Relaxed structures: TiMo3

In TiMo3, a fraction x of the Ti atoms was replaced by Hf. Every composition used one cell of 12 atoms with 3 of these sites, and the atoms and the lattice relaxed.

TiMo3 (Immm), relaxed in r2SCAN (our DFT code):
{"group": "Immm", "cell": {"a": 3.159, "b": 4.418, "c": 8.954}, "sites": [["Mo", "2c", 0, 0, 0.5], ["Mo", "4j", 0, 0.5, 0.243], ["Ti", "2a", 0, 0, 0]]}

TiMo3 (Immm), relaxed in PBEsol (our DFT code):
{"group": "Immm", "cell": {"a": 3.133, "b": 4.398, "c": 8.864}, "sites": [["Mo", "2c", 0, 0, 0.5], ["Mo", "4j", 0, 0.5, 0.2441], ["Ti", "2a", 0, 0, 0]]}

TiMo3 (Immm), relaxed in N12 (VASP):
{"group": "Immm", "cell": {"a": 3.142, "b": 4.407, "c": 8.899}, "sites": [["Mo", "2c", 0, 0, 0.5], ["Mo", "4j", 0, 0.5, 0.2436], ["Ti", "2a", 0, 0, 0]]}

TiMo3 (Immm), relaxed in r2SCAN+SOC (our DFT code):
{"group": "Immm", "cell": {"a": 3.16, "b": 4.418, "c": 8.954}, "sites": [["Mo", "2c", 0, 0, 0.5], ["Mo", "4j", 0, 0.5, 0.243], ["Ti", "2a", 0, 0, 0]]}

TiMo3 (Immm), relaxed in HSE06 (our DFT code):
{"group": "Immm", "cell": {"a": 3.146, "b": 4.372, "c": 8.968}, "sites": [["Mo", "2c", 0, 0, 0.5], ["Mo", "4j", 0, 0.5, 0.2418], ["Ti", "2a", 0, 0, 0]]}

HfTi2Mo9 (Immm), relaxed in PBEsol (our DFT code):
{"group": "Immm", "cell": {"a": 4.437, "b": 8.936, "c": 9.466}, "sites": [["Hf", "2a", 0, 0, 0], ["Mo", "2d", 0, 0.5, 0], ["Mo", "4h", 0, 0.2539, 0.5], ["Mo", "4j", 0, 0.5, 0.3292], ["Mo", "8l", 0, 0.2588, 0.1679], ["Ti", "4i", 0, 0, 0.3352]]}

HfTi2Mo9 (Immm), relaxed in N12 (VASP):
{"group": "Immm", "cell": {"a": 4.443, "b": 8.976, "c": 9.494}, "sites": [["Hf", "2a", 0, 0, 0], ["Mo", "2d", 0, 0.5, 0], ["Mo", "4h", 0, 0.2541, 0.5], ["Mo", "4j", 0, 0.5, 0.329], ["Mo", "8l", 0, 0.2595, 0.1679], ["Ti", "4i", 0, 0, 0.3348]]}

HfTi2Mo9 (Immm), relaxed in r2SCAN+SOC (our DFT code):
{"group": "Immm", "cell": {"a": 4.456, "b": 9.025, "c": 9.548}, "sites": [["Hf", "2a", 0, 0, 0], ["Mo", "2d", 0, 0.5, 0], ["Mo", "4h", 0, 0.2551, 0.5], ["Mo", "4j", 0, 0.5, 0.3291], ["Mo", "8l", 0, 0.2598, 0.1678], ["Ti", "4i", 0, 0, 0.3352]]}

HfTi2Mo9 (Immm), relaxed in HSE06 (our DFT code):
{"group": "Immm", "cell": {"a": 4.413, "b": 9.042, "c": 9.514}, "sites": [["Hf", "2a", 0, 0, 0], ["Mo", "2d", 0, 0.5, 0], ["Mo", "4h", 0, 0.256, 0.5], ["Mo", "4j", 0, 0.5, 0.3284], ["Mo", "8l", 0, 0.2611, 0.1677], ["Ti", "4i", 0, 0, 0.3354]]}

Hf2TiMo9 (Immm), relaxed in PBEsol (our DFT code):
{"group": "Immm", "cell": {"a": 4.481, "b": 8.991, "c": 9.534}, "sites": [["Hf", "4i", 0, 0, 0.1686], ["Mo", "2b", 0, 0.5, 0.5], ["Mo", "4g", 0, 0.2612, 0], ["Mo", "4j", 0, 0.5, 0.1626], ["Mo", "8l", 0, 0.2572, 0.3348], ["Ti", "2c", 0, 0, 0.5]]}

Hf2TiMo9 (Immm), relaxed in r2SCAN+SOC (our DFT code):
{"group": "Immm", "cell": {"a": 4.5, "b": 9.08, "c": 9.617}, "sites": [["Hf", "4i", 0, 0, 0.1686], ["Mo", "2b", 0, 0.5, 0.5], ["Mo", "4g", 0, 0.2621, 0], ["Mo", "4j", 0, 0.5, 0.1626], ["Mo", "8l", 0, 0.2582, 0.3347], ["Ti", "2c", 0, 0, 0.5]]}

Hf2TiMo9 (Immm), relaxed in HSE06 (our DFT code):
{"group": "Immm", "cell": {"a": 4.462, "b": 9.1, "c": 9.587}, "sites": [["Hf", "4i", 0, 0, 0.3312], ["Mo", "2d", 0, 0.5, 0], ["Mo", "4h", 0, 0.2635, 0.5], ["Mo", "4j", 0, 0.5, 0.338], ["Mo", "8l", 0, 0.2593, 0.1653], ["Ti", "2a", 0, 0, 0]]}

HfMo3 (Immm), relaxed in r2SCAN (our DFT code):
{"group": "Immm", "cell": {"a": 3.229, "b": 4.549, "c": 9.125}, "sites": [["Hf", "2a", 0, 0, 0], ["Mo", "2c", 0, 0, 0.5], ["Mo", "4j", 0, 0.5, 0.2391]]}

HfMo3 (Immm), relaxed in PBEsol (our DFT code):
{"group": "Immm", "cell": {"a": 3.201, "b": 4.53, "c": 9.034}, "sites": [["Hf", "2a", 0, 0, 0], ["Mo", "2c", 0, 0, 0.5], ["Mo", "4j", 0, 0.5, 0.24]]}

HfMo3 (Immm), relaxed in r2SCAN+SOC (our DFT code):
{"group": "Immm", "cell": {"a": 3.229, "b": 4.549, "c": 9.122}, "sites": [["Hf", "2a", 0, 0, 0], ["Mo", "2c", 0, 0, 0.5], ["Mo", "4j", 0, 0.5, 0.2391]]}

HfMo3 (Immm), relaxed in HSE06 (our DFT code):
{"group": "Immm", "cell": {"a": 3.22, "b": 4.516, "c": 9.143}, "sites": [["Hf", "2a", 0, 0, 0], ["Mo", "2c", 0, 0, 0.5], ["Mo", "4j", 0, 0.5, 0.2379]]}
